RuSnPb7 (P-6)

This crystal was built from CoSn8 (P-62m) by replacing Co by Ru, then replacing 87.5% of the Sn by Pb in an ordered pattern.

The geometry is from r2SCAN (500 eV cutoff) under symmetry constraints. Values from the hybrid HISS, PBEsol and the machine-learned potential MACE-MPA-0 follow a separate relaxation.

Computing times, on virtual CPUs of a shared AMD EPYC server
Method | k-points | One run
r2SCAN | 5×5×8 | 83 s on 1 CPU
PBEsol | 5×5×8 | 48 s on 1 CPU
r2SCAN+SOC | 5×5×8 | 98 s on 2 CPUs
HISS | 5×5×8 | 72 s on 8 CPUs
MACE-MPA-0 | n/a | under 1 s on 1 CPU
PBEsol+DMFT (w2dynamics) | 10×4×4 | not given
One run is the wall time to compute the 9-atom cell from scratch, at fixed geometry with those k-points, plus any analysis of its bands, orbitals and charges, which differs between methods. DMFT's k-points and times are for primitive cells, which can have fewer atoms, and one run covers its bands and all the iterations of its loop.

The cell's proportions changed by 30% as it relaxed. HISS tends to make a metal's bands too wide and its moments too large, so a GGA is often nearer to measurement. HISS is a doubly range-separated hybrid on PBE, with exact exchange only at middle range. The density of states is a broadened average over interpolated bands, and can be 20% or more from the value at the Fermi level itself.

Property | Method and value
Formation energy (eV/atom) | r2SCAN gives 0.089, PBEsol gives 0.088, MACE-MPA-0 gives 0.117
Volume per atom (Å³) | r2SCAN gives 28.12, HISS gives 27.53, PBEsol gives 27.06, MACE-MPA-0 gives 28.62
Bulk modulus (GPa) | r2SCAN gives 46, PBEsol gives 51, MACE-MPA-0 gives 41
Density of states within 0.4 eV of E_F (states/eV per atom) | r2SCAN gives 0.52, HISS gives 0.38, PBEsol gives 0.54
Shear modulus (GPa) | r2SCAN gives 9, PBEsol gives 13, MACE-MPA-0 gives 8
Debye temperature from elasticity (K) | r2SCAN gives 102, PBEsol gives 121, MACE-MPA-0 gives 94

It has no band gap in r2SCAN, and the states at the Fermi level are mainly Pb p and Ru d. It has none in HISS either. Dynamical mean-field theory (PBEsol+DMFT in w2dynamics; U = 4.7 eV and J = 0.62 eV on Ru d) describes the paramagnet at 600 K. Such results depend on U and J. The paramagnet is a Fermi liquid. It has a mass enhancement of 1.1 and no large unscreened d moment.

At 0 K, PBEsol finds no imaginary vibration at the zone centre. In r2SCAN it is unstable against its elements.

The crystal is hexagonal, P-6 (No. 174), with a = 9.061 Å, c = 3.559 Å. Its sites are Ru 1a (0, 0, 0); Sn 1d (1/3, 2/3, 1/2); Pb 1f (2/3, 1/3, 1/2), 3j (0.0075, 0.3626, 0), 3k (0.2467, 0.2420, 1/2).